Computed properties of ZrTa7Si8 (Amm2)

This crystal was built from ZrTi7Si8 (Amm2; itself made from TiSi by substitution) by replacing Ti by Ta.

PBEsol: plane-wave DFT (VASP), gave the structure
PET-OMat-S: machine-learned potential, relaxed for itself
r2SCAN: meta-GGA DFT (VASP), at the PBEsol geometry

Computing times, on virtual CPUs of a shared server
Method | k-points | One run
PBEsol (VASP) | 9×5×5 | 3.2 min on 4 CPUs
r2SCAN (VASP) | 9×5×5 | 4.8 min on 8 CPUs
PET-OMat-S | n/a | under 1 s on 1 CPU
One run is the wall time to compute the 16-atom cell from scratch, at fixed geometry with those k-points, plus any analysis of its bands, orbitals and charges, which differs between methods.

The cell's proportions changed by 27% as it relaxed. The density of states is a broadened average over interpolated bands, and can be 20% or more from the value at the Fermi level itself.

Method | Formation energy (eV/atom) | Volume per atom (Å³) | Bulk modulus (GPa) | Density of states within 0.4 eV of E_F (states/eV per atom)
PBEsol | −0.361 | 15.89 | n/a | 0.39
PET-OMat-S | −0.296 | 16.36 | 163 | n/a
r2SCAN | n/a | n/a | n/a | 0.35

It has no band gap in PBEsol, and the states at the Fermi level are mainly Ta d.

At 0 K, PET-OMat-S finds a vibration that is very soft or unstable.

data_ZrTa7Si8
_symmetry_space_group_name_H-M 'Amm2'
_symmetry_Int_Tables_number 38
_cell_length_a 3.235
_cell_length_b 16.094
_cell_length_c 9.763
_cell_angle_alpha 90
_cell_angle_beta 90
_cell_angle_gamma 90
loop_
_atom_site_label
_atom_site_fract_x
_atom_site_fract_y
_atom_site_fract_z
Si1 0 0.1251 0.0062
Si2 0.5 0.125 0.2576
Si3 0 0.375 0.0067
Si4 0.5 0.3713 0.2634
Ta1 0 0 0.1889
Ta2 0.5 0 0.9467
Ta3 0.5 0.2487 0.4412
Ta4 0 0.2498 0.1897
Ta5 0.5 0 0.4351
Zr1 0 0 0.6938